Relaxed structures: Ti2GaC

In Ti2GaC, one Ti atom in 16 was replaced by Cu, Ru or Pt. All runs used one cell of 32 atoms, in which the atoms and the lattice relaxed.

Cu substituting for Ti in Ti2GaC (P63/mmc), 1 in 16, relaxed in r2SCAN:
{"group": "P3m1", "cell": {"a": 6.125, "c": 13.331}, "sites": [["C", "1b", "1/3", "2/3", 0.5017], ["C", "1b", "1/3", "2/3", 0.9988], ["C", "3d", 0.3344, 0.1672, 0.0003], ["C", "3d", 0.342, 0.171, 0.498], ["Cu", "1a", 0, 0, 0.587], ["Ga", "1a", 0, 0, 0.2505], ["Ga", "1c", "2/3", "1/3", 0.7497], ["Ga", "3d", 0.0074, 0.5037, 0.2505], ["Ga", "3d", 0.1631, 0.3262, 0.7489], ["Ti", "1a", 0, 0, 0.9159], ["Ti", "1c", "2/3", "1/3", 0.0864], ["Ti", "1c", "2/3", "1/3", 0.4119], ["Ti", "3d", 0.1643, 0.3286, 0.4168], ["Ti", "3d", 0.1672, 0.3345, 0.0855], ["Ti", "3d", 0.5006, 0.0011, 0.9129], ["Ti", "3d", 0.5007, 0.0014, 0.5864]]}

Cu substituting for Ti in Ti2GaC (P63/mmc), 1 in 16, relaxed in PBEsol:
{"group": "P3m1", "cell": {"a": 6.076, "c": 13.267}, "sites": [["C", "1b", "1/3", "2/3", 0.5012], ["C", "1b", "1/3", "2/3", 0.9989], ["C", "3d", 0.3343, 0.1672, 0.0003], ["C", "3d", 0.3408, 0.1704, 0.4986], ["Cu", "1a", 0, 0, 0.5849], ["Ga", "1a", 0, 0, 0.2506], ["Ga", "1c", "2/3", "1/3", 0.7493], ["Ga", "3d", 0.0052, 0.5026, 0.2506], ["Ga", "3d", 0.1641, 0.3282, 0.7494], ["Ti", "1a", 0, 0, 0.9161], ["Ti", "1c", "2/3", "1/3", 0.0862], ["Ti", "1c", "2/3", "1/3", 0.4124], ["Ti", "3d", 0.1647, 0.3294, 0.4165], ["Ti", "3d", 0.1672, 0.3344, 0.0855], ["Ti", "3d", 0.5005, 0.001, 0.5861], ["Ti", "3d", 0.5006, 0.0013, 0.9131]]}

Cu substituting for Ti in Ti2GaC (P63/mmc), 1 in 16, relaxed in HSE06:
{"group": "P3m1", "cell": {"a": 6.096, "c": 13.386}, "sites": [["C", "1b", "1/3", "2/3", 0.5012], ["C", "1b", "1/3", "2/3", 0.9997], ["C", "3d", 0.334, 0.167, 0.0004], ["C", "3d", 0.3438, 0.1719, 0.497], ["Cu", "1a", 0, 0, 0.5885], ["Ga", "1a", 0, 0, 0.2503], ["Ga", "1c", "2/3", "1/3", 0.7501], ["Ga", "3d", 0.0066, 0.5033, 0.2502], ["Ga", "3d", 0.1665, 0.333, 0.7491], ["Ti", "1a", 0, 0, 0.9166], ["Ti", "1c", "2/3", "1/3", 0.0853], ["Ti", "1c", "2/3", "1/3", 0.4122], ["Ti", "3d", 0.1639, 0.3277, 0.4176], ["Ti", "3d", 0.167, 0.3341, 0.0848], ["Ti", "3d", 0.5003, 0.0005, 0.9147], ["Ti", "3d", 0.5009, 0.0018, 0.5848]]}

Ru substituting for Ti in Ti2GaC (P63/mmc), 1 in 16, relaxed in r2SCAN:
{"group": "P3m1", "cell": {"a": 6.106, "c": 13.308}, "sites": [["C", "1b", "1/3", "2/3", 0.5017], ["C", "1b", "1/3", "2/3", 0.9982], ["C", "3d", 0.3341, 0.167, 0.9999], ["C", "3d", 0.3359, 0.1679, 0.4995], ["Ga", "1a", 0, 0, 0.2498], ["Ga", "1c", "2/3", "1/3", 0.7519], ["Ga", "3d", 0.0032, 0.5016, 0.25], ["Ga", "3d", 0.1623, 0.3246, 0.7486], ["Ru", "1a", 0, 0, 0.5864], ["Ti", "1a", 0, 0, 0.9152], ["Ti", "1c", "2/3", "1/3", 0.0856], ["Ti", "1c", "2/3", "1/3", 0.4148], ["Ti", "3d", 0.166, 0.3321, 0.4147], ["Ti", "3d", 0.1671, 0.3342, 0.0855], ["Ti", "3d", 0.5003, 0.0006, 0.5884], ["Ti", "3d", 0.5004, 0.0009, 0.9122]]}

Ru substituting for Ti in Ti2GaC (P63/mmc), 1 in 16, relaxed in PBEsol:
{"group": "P3m1", "cell": {"a": 6.059, "c": 13.247}, "sites": [["C", "1b", "1/3", "2/3", 0.5015], ["C", "1b", "1/3", "2/3", 0.9983], ["C", "3d", 0.3341, 0.167, 0.9997], ["C", "3d", 0.3355, 0.1677, 0.4999], ["Ga", "1a", 0, 0, 0.2499], ["Ga", "1c", "2/3", "1/3", 0.7516], ["Ga", "3d", 0.0019, 0.501, 0.2499], ["Ga", "3d", 0.1625, 0.3249, 0.7487], ["Ru", "1a", 0, 0, 0.5854], ["Ti", "1a", 0, 0, 0.9152], ["Ti", "1c", "2/3", "1/3", 0.0853], ["Ti", "1c", "2/3", "1/3", 0.4155], ["Ti", "3d", 0.0002, 0.5001, 0.5885], ["Ti", "3d", 0.1663, 0.3325, 0.4147], ["Ti", "3d", 0.167, 0.3341, 0.0853], ["Ti", "3d", 0.5004, 0.0007, 0.9122]]}

Ru substituting for Ti in Ti2GaC (P63/mmc), 1 in 16, relaxed in HSE06:
{"group": "P3m1", "cell": {"a": 6.067, "c": 13.352}, "sites": [["C", "1b", "1/3", "2/3", 0.5019], ["C", "1b", "1/3", "2/3", 0.9986], ["C", "3d", 0.3339, 0.1669, 0.9997], ["C", "3d", 0.3352, 0.1676, 0.4993], ["Ga", "1a", 0, 0, 0.2494], ["Ga", "1c", "2/3", "1/3", 0.7523], ["Ga", "3d", 0.0016, 0.5008, 0.2498], ["Ga", "3d", 0.1644, 0.3289, 0.7487], ["Ru", "1a", 0, 0, 0.5872], ["Ti", "1a", 0, 0, 0.9156], ["Ti", "1c", "2/3", "1/3", 0.0844], ["Ti", "1c", "2/3", "1/3", 0.4163], ["Ti", "3d", 0.1657, 0.3315, 0.4152], ["Ti", "3d", 0.1669, 0.3339, 0.0846], ["Ti", "3d", 0.5001, 0.0002, 0.5877], ["Ti", "3d", 0.5002, 0.0003, 0.9131]]}

Pt substituting for Ti in Ti2GaC (P63/mmc), 1 in 16, relaxed in r2SCAN:
{"group": "P3m1", "cell": {"a": 6.117, "c": 13.329}, "sites": [["C", "1b", "1/3", "2/3", 0.4996], ["C", "1b", "1/3", "2/3", 0.9987], ["C", "3d", 0.3338, 0.1669, 0.0003], ["C", "3d", 0.3386, 0.1693, 0.4994], ["Ga", "1a", 0, 0, 0.2499], ["Ga", "1c", "2/3", "1/3", 0.7502], ["Ga", "3d", 0.0036, 0.5018, 0.2499], ["Ga", "3d", 0.1679, 0.3358, 0.7511], ["Pt", "1a", 0, 0, 0.599], ["Ti", "1a", 0, 0, 0.9157], ["Ti", "1c", "2/3", "1/3", 0.0856], ["Ti", "1c", "2/3", "1/3", 0.411], ["Ti", "3d", 0.1658, 0.3316, 0.4139], ["Ti", "3d", 0.1671, 0.3342, 0.0853], ["Ti", "3d", 0.5008, 0.0015, 0.5845], ["Ti", "3d", 0.5008, 0.0017, 0.9125]]}

Pt substituting for Ti in Ti2GaC (P63/mmc), 1 in 16, relaxed in PBEsol:
{"group": "P3m1", "cell": {"a": 6.07, "c": 13.26}, "sites": [["C", "1b", "1/3", "2/3", 0.4995], ["C", "1b", "1/3", "2/3", 0.9985], ["C", "3d", 0.334, 0.167, 0.0001], ["C", "3d", 0.3384, 0.1692, 0.4995], ["Ga", "1a", 0, 0, 0.2499], ["Ga", "1c", "2/3", "1/3", 0.7499], ["Ga", "3d", 0.0025, 0.5013, 0.2499], ["Ga", "3d", 0.1672, 0.3343, 0.7512], ["Pt", "1a", 0, 0, 0.5963], ["Ti", "1a", 0, 0, 0.9158], ["Ti", "1c", "2/3", "1/3", 0.0854], ["Ti", "1c", "2/3", "1/3", 0.4121], ["Ti", "3d", 0.1661, 0.3323, 0.4139], ["Ti", "3d", 0.1671, 0.3343, 0.0852], ["Ti", "3d", 0.5002, 0.0004, 0.5851], ["Ti", "3d", 0.5009, 0.0017, 0.9124]]}

Pt substituting for Ti in Ti2GaC (P63/mmc), 1 in 16, relaxed in HSE06:
{"group": "P3m1", "cell": {"a": 6.085, "c": 13.349}, "sites": [["C", "1b", "1/3", "2/3", 0.499], ["C", "1b", "1/3", "2/3", 0.999], ["C", "3d", 0.3337, 0.1668, 0.0003], ["C", "3d", 0.3378, 0.1689, 0.4996], ["Ga", "1a", 0, 0, 0.2499], ["Ga", "1c", "2/3", "1/3", 0.7499], ["Ga", "3d", 0.0019, 0.5009, 0.25], ["Ga", "3d", 0.1688, 0.3376, 0.7512], ["Pt", "1a", 0, 0, 0.5985], ["Ti", "1a", 0, 0, 0.9163], ["Ti", "1c", "2/3", "1/3", 0.0846], ["Ti", "1c", "2/3", "1/3", 0.4121], ["Ti", "3d", 0.1656, 0.3312, 0.4145], ["Ti", "3d", 0.1671, 0.3342, 0.0845], ["Ti", "3d", 0.5007, 0.0013, 0.5833], ["Ti", "3d", 0.5007, 0.0014, 0.9134]]}
